Monoclinic Ta4Pb4SeS7 from first principles

This crystal was derived from TaSnSe2 (P63/mmc) by replacing Sn by Pb, then replacing 87.5% of the Se by S in an ordered pattern.

Structure relaxed by r2SCAN in our DFT code. Relaxed separately: PBEsol (our DFT code) and the machine-learned potential MACE-MPA-0.

Computing times, on virtual CPUs of a shared AMD EPYC server
Method | k-points | One run
r2SCAN (our DFT code) | 10×10×10 | 3.5 min on 8 CPUs
r2SCAN (VASP) | 10×10×10 | not given
PBEsol (our DFT code) | 10×10×10 | 5.2 min on 6 CPUs
MACE-MPA-0 | n/a | under 1 s on 1 CPU
One run is the wall time to compute the 16-atom cell from scratch, at fixed geometry with those k-points, plus any analysis of its bands, orbitals and charges, which differs between methods.

The formation energy's elemental references include the S8 molecule. The density of states is a broadened average over interpolated bands, and can be 20% or more from the value at the Fermi level itself.

data_Ta4Pb4SeS7
_symmetry_space_group_name_H-M 'Cm'
_symmetry_Int_Tables_number 8
_cell_length_a 36.527
_cell_length_b 3.379
_cell_length_c 5.837
_cell_angle_alpha 90
_cell_angle_beta 99.11
_cell_angle_gamma 90
loop_
_atom_site_label
_atom_site_fract_x
_atom_site_fract_y
_atom_site_fract_z
S1 0.9198 0 0.9225
S2 0.4183 0 0.4179
S3 0.582 0 0.5804
S4 0.0822 0 0.082
S5 0.6675 0 0.6657
S6 0.1666 0 0.165
S7 0.8336 0 0.8362
Se1 0.3304 0 0.3318
Pb1 0.0013 0 0.0019
Pb2 0.4995 0 0.4981
Pb3 0.7498 0 0.75
Pb4 0.2465 0 0.2453
Ta1 0.3766 0 0.0374
Ta2 0.8767 0 0.5526
Ta3 0.6245 0 0.9545
Ta4 0.1246 0 0.4587

Property | Method and value
Formation energy (eV/atom) | r2SCAN gives −0.998, PBEsol gives −0.924, MACE-MPA-0 gives −0.861
Volume per atom (Å³) | r2SCAN gives 22.23, PBEsol gives 21.55, MACE-MPA-0 gives 22.68
Density of states within 0.4 eV of E_F (states/eV per atom) | r2SCAN gives 0.34, PBEsol gives 0.34

It has no band gap in r2SCAN.

At 0 K, MACE-MPA-0 finds a vibration that is very soft or unstable.